Crystal record: TiNbNi4 (F-43m)

TiNbNi4 was built from TiNbCo4 (F-43m; itself made from NbCo2 by substitution) by replacing Co by Ni.

We optimised the atoms and lattice with plane-wave PBEsol in Quantum ESPRESSO, keeping the symmetry. For comparison we relaxed it with the machine-learned potential MACE-MPA-0.

Computing times, on virtual CPUs of a shared server
Method | k-points | One run
PBEsol (Quantum ESPRESSO) | 10×10×10 | 2.5 min on 4 CPUs
MACE-MPA-0 | n/a | under 1 s on 1 CPU
One run is the wall time to compute the 6-atom cell from scratch, at fixed geometry with those k-points, plus any analysis of its bands, orbitals and charges, which differs between methods.

The density of states is a broadened average over interpolated bands, and can be 20% or more from the value at the Fermi level itself. The properties listed below are for a state with no moment on Ni.

{"space_group": "F-43m (No. 216)", "abc_angstrom": [6.657, 6.657, 6.657], "angles": [90, 90, 90], "sites": [["Ti", "4a", 0, 0, 0], ["Ni", "16e", 0.1251, 0.1251, 0.6251], ["Nb", "4c", 0.25, 0.25, 0.25]]}

Property | PBEsol | MACE-MPA-0
Formation energy (eV/atom) | −0.280 | −0.248
Volume per atom (Å³) | 12.29 | 12.91
Bulk modulus (GPa) | n/a | 191
Density of states at E_F (states/eV per atom) | 1.56 | n/a

It has no band gap in PBEsol, and the states at the Fermi level are mainly Ni d, Nb d and Ti d.

At 0 K, MACE-MPA-0 finds no imaginary vibration in a supercell of 48 atoms.